Relaxed structures: Mg2Zn3O5

The amount of Cu in Mg2Zn3O5 was varied, by putting it in place of one Zn atom (site 1 of 2) in cells of 30 and 20 atoms. In each cell the atoms and the lattice relaxed.

Mg2Zn3O5 (R-3m), relaxed in PBE:
{"group": "R-3m", "cell": {"a": 3.045, "c": 37.122}, "sites": [["Mg", "6c", 0, 0, 0.1002], ["O", "3a", 0, 0, 0], ["O", "6c", 0, 0, 0.2009], ["O", "6c", 0, 0, 0.4014], ["Zn", "3b", 0, 0, 0.5], ["Zn", "6c", 0, 0, 0.2995]]}

Cu substituting for Zn (site 1 of 2) in Mg2Zn3O5 (R-3m), 11.1% Cu, spin-polarized, relaxed in PBE:
30
Lattice="-0.0428 5.2493 0.0419 4.6102 -2.6617 -0.0839 -1.3519 -0.9609 -12.3789" pbc="T T T"
O 1.867 -1.049 -12.398
O -1.262 4.178 -12.314
Cu 3.227 -0.124 -11.171
Zn 0.175 -0.069 -11.14
Zn 1.653 2.492 -11.14
O 3.108 -1.77 -9.932
O 1.497 0.875 -9.82
O -0.017 3.464 -9.848
Mg 1.586 -0.906 -8.702
Mg 3.084 1.688 -8.702
Mg 0.025 1.724 -8.643
O 3.114 -0.059 -7.512
O 0.048 -0.043 -7.469
O 1.568 2.588 -7.471
Zn 3.124 -1.811 -6.256
Zn 1.577 0.83 -6.216
Zn 0.027 3.468 -6.172
O 1.588 -0.921 -4.956
O 3.093 1.693 -4.951
O 0.041 1.718 -4.919
Mg 3.124 -0.067 -3.778
Mg 0.067 -0.039 -3.736
Mg 1.575 2.571 -3.73
O 3.164 -1.809 -2.594
O 1.595 0.798 -2.551
O 0.044 3.455 -2.513
Zn 1.613 -0.944 -1.288
Zn 3.142 1.667 -1.308
Zn 0.071 1.708 -1.246
O 1.687 2.507 -0.107

Cu substituting for Zn (site 1 of 2) in Mg2Zn3O5 (R-3m), 16.7% Cu, spin-polarized, relaxed in PBE:
20
Lattice="1.5027 -2.6692 0.0673 -1.5027 -2.6692 0.0673 -1.5027 1.5202 -24.8837" pbc="T T T"
Cu -1.518 -0.248 -23.556
O -1.518 -2.606 -22.162
Mg -0.015 -1.617 -21.025
O -1.518 -0.704 -19.845
Zn -1.518 -2.482 -18.532
O -0.015 -1.594 -17.279
Mg -1.518 -0.676 -16.11
O -1.518 -2.428 -14.868
Zn -0.015 -1.539 -13.619
O -1.518 -0.628 -12.384
Zn -1.518 -2.385 -11.086
O -0.015 -1.498 -9.832
Mg -0.015 -3.249 -8.596
O -1.518 -2.332 -7.42
Zn -0.015 -1.44 -6.173
O -0.015 -3.219 -4.853
Mg -1.518 -2.299 -3.683
O -0.015 -1.392 -2.509
Zn -0.015 -3.103 -1.191
O -0.015 -4.708 0.068

Cu substituting for Zn (site 1 of 2) in Mg2Zn3O5 (R-3m), 16.7% Cu, spin-polarized, relaxed in r2SCAN:
20
Lattice="1.4837 -2.6276 0.0552 -1.4837 -2.6276 0.0552 -1.4837 1.3924 -24.5475" pbc="T T T"
Cu -1.499 -0.357 -23.248
O -1.499 -2.595 -21.901
Mg -0.015 -1.639 -20.759
O -1.499 -0.744 -19.588
Zn -1.499 -2.489 -18.302
O -0.015 -1.607 -17.066
Mg -1.499 -0.708 -15.901
O -1.499 -2.437 -14.677
Zn -0.015 -1.555 -13.444
O -1.499 -0.66 -12.224
Zn -1.499 -2.393 -10.951
O -0.015 -1.512 -9.715
Mg -0.015 -3.24 -8.495
O -1.499 -2.342 -7.326
Zn -0.015 -1.458 -6.093
O -0.015 -3.203 -4.803
Mg -1.499 -2.304 -3.637
O -0.015 -1.41 -2.469
Zn -0.015 -3.121 -1.179
O -0.015 -4.735 0.063
